Computed properties of Sc8Al3InSe4 (R-3m)

This crystal was built from Sc2InSe (R-3m) by replacing 75% of the In by Al in an ordered pattern.

r2SCAN: meta-GGA DFT (VASP), gave the structure
PBEsol: plane-wave DFT (VASP), relaxed for itself
SevenNet-l3i5: machine-learned potential, relaxed for itself

Computing times, on virtual CPUs of a shared Intel Xeon server
Method | k-points | One run
r2SCAN (VASP) | 6×6×6 | not given
r2SCAN (GPAW) | 6×6×6 | 69 min on 8 CPUs
PBEsol (VASP) | 6×6×6 | not given
SevenNet-l3i5 | n/a | under 1 s on 1 CPU
One run is the wall time to compute the 16-atom cell from scratch, at fixed geometry with those k-points, plus any analysis of its bands, orbitals and charges, which differs between methods.

A machine-learned potential finds that this structure, once disturbed, distorts and gains at least 24 meV per atom. The density of states is a broadened average over interpolated bands, and can be 20% or more from the value at the Fermi level itself.

data_Sc8Al3InSe4
_symmetry_space_group_name_H-M 'R-3m'
_symmetry_Int_Tables_number 166
_cell_length_a 7.307
_cell_length_b 7.307
_cell_length_c 22.316
_cell_angle_alpha 90
_cell_angle_beta 90
_cell_angle_gamma 120
loop_
_atom_site_label
_atom_site_fract_x
_atom_site_fract_y
_atom_site_fract_z
Sc1 0 0 0.2561
Sc2 0.1645 0.329 0.076
Se1 0 0.5 0
Se2 0 0 0
Al1 0 0.5 0.5
In1 0 0 0.5

At 0 K, SevenNet-l3i5 finds it unstable, with imaginary vibration at the zone centre (down to 87i cm⁻¹).

Property | Method and value
Formation energy (eV/atom) | r2SCAN gives −1.064, PBEsol gives −0.974, SevenNet-l3i5 gives −0.916
Volume per atom (Å³) | r2SCAN gives 21.50, PBEsol gives 20.79, SevenNet-l3i5 gives 21.61
Bulk modulus (GPa) | SevenNet-l3i5 gives 75
Density of states within 0.4 eV of E_F (states/eV per atom) | r2SCAN gives 0.41, PBEsol gives 0.46

It has no band gap in r2SCAN, and the states at the Fermi level are mainly Sc d.